Relaxed structures: Al2SnTe

One point defect at a time was put into Al2SnTe: Sn vacancy; Al-on-Te antisite. The perfect cell has 32 atoms. Its lattice was held, and the atoms relaxed.

A neutral Sn vacancy in Al2SnTe (I-42d), 32-atom cell, relaxed in r2SCAN (VASP):
{"group": "I-4", "cell": {"a": 8.796, "c": 25.059}, "sites": [["Al", "8g", 0.0054, 0.2519, 0.6879], ["Al", "8g", 0.0056, 0.7558, 0.9366], ["Al", "8g", 0.0086, 0.2703, 0.1812], ["Al", "8g", 0.0173, 0.7991, 0.4587], ["Sn", "2a", 0, 0, 0], ["Sn", "2c", 0, 0.5, 0.25], ["Sn", "2d", 0, 0.5, 0.75], ["Sn", "8g", 0.2372, 0.7616, 0.3803], ["Te", "4e", 0, 0, 0.2429], ["Te", "4f", 0, 0.5, 0.5016], ["Te", "8g", 0.2366, 0.2424, 0.3798]]}

A neutral Sn vacancy in Al2SnTe (I-42d), 32-atom cell, relaxed in PBEsol (VASP):
{"group": "I-4", "cell": {"a": 8.77, "c": 24.97}, "sites": [["Al", "8g", 0.0058, 0.2511, 0.6878], ["Al", "8g", 0.0062, 0.7538, 0.9361], ["Al", "8g", 0.0073, 0.2702, 0.1803], ["Al", "8g", 0.0181, 0.8069, 0.4624], ["Sn", "2a", 0, 0, 0], ["Sn", "2c", 0, 0.5, 0.25], ["Sn", "2d", 0, 0.5, 0.75], ["Sn", "8g", 0.2315, 0.7617, 0.3813], ["Te", "4e", 0, 0, 0.2421], ["Te", "4f", 0, 0.5, 0.5007], ["Te", "8g", 0.2345, 0.2408, 0.3807]]}

A neutral Al-on-Te antisite in Al2SnTe (I-42d), 32-atom cell, spin-polarized, relaxed in r2SCAN (VASP):
{"group": "I-4", "cell": {"a": 8.796, "c": 25.059}, "sites": [["Al", "2a", 0, 0, 0], ["Al", "8g", 0.0059, 0.2581, 0.4372], ["Al", "8g", 0.0074, 0.2477, 0.9394], ["Al", "8g", 0.0079, 0.7594, 0.6881], ["Al", "8g", 0.0082, 0.7565, 0.1866], ["Sn", "4e", 0, 0, 0.2486], ["Sn", "4f", 0, 0.5, 0.5002], ["Sn", "8g", 0.2483, 0.7498, 0.6243], ["Te", "2b", 0, 0, 0.5], ["Te", "2c", 0, 0.5, 0.25], ["Te", "2d", 0, 0.5, 0.75], ["Te", "8g", 0.2474, 0.2517, 0.6252]]}

A neutral Al-on-Te antisite in Al2SnTe (I-42d), 32-atom cell, spin-polarized, relaxed in PBEsol (VASP) (doubtful):
{"group": "I-4", "cell": {"a": 8.77, "c": 24.97}, "sites": [["Al", "2a", 0, 0, 0], ["Al", "8g", 0.0051, 0.2579, 0.4374], ["Al", "8g", 0.0069, 0.2457, 0.9398], ["Al", "8g", 0.0073, 0.7599, 0.6882], ["Al", "8g", 0.0084, 0.7557, 0.1862], ["Sn", "4e", 0, 0, 0.2481], ["Sn", "4f", 0, 0.5, 0.5009], ["Sn", "8g", 0.2475, 0.7497, 0.624], ["Te", "2b", 0, 0, 0.5], ["Te", "2c", 0, 0.5, 0.25], ["Te", "2d", 0, 0.5, 0.75], ["Te", "8g", 0.247, 0.2521, 0.625]]}
